Relaxed structures: PtNi3Si4

In PtNi3Si4, every Si atom was replaced by Al or Ge. Each began in the structure of PtNi3Si4, and the atoms and the lattice relaxed within its symmetry.

PtNi3Si4 (R3), relaxed in PBEsol (VASP):
{"group": "R3", "cell": {"a": 6.494, "c": 7.902}, "sites": [["Ni", "9b", 0.1002, 0.707, 0.0534], ["Pt", "3a", 0, 0, 0.8512], ["Si", "3a", 0, 0, 0.1707], ["Si", "9b", 0.0247, 0.2631, 0.606]]}

PtNi3Al4 (R3), relaxed in PBEsol (VASP):
{"group": "R3", "cell": {"a": 6.583, "c": 8.107}, "sites": [["Al", "3a", 0, 0, 0.1638], ["Al", "9b", 0.0335, 0.2649, 0.6108], ["Ni", "9b", 0.0997, 0.6959, 0.0493], ["Pt", "3a", 0, 0, 0.8559]]}

PtNi3Al4 (R3), held on the lattice of PtNi3Si4, relaxed in PBEsol (VASP):
{"group": "R3", "cell": {"a": 6.494, "c": 7.902}, "sites": [["Al", "3a", 0, 0, 0.1654], ["Al", "9b", 0.0322, 0.2647, 0.6103], ["Ni", "9b", 0.0978, 0.697, 0.0494], ["Pt", "3a", 0, 0, 0.8554]]}
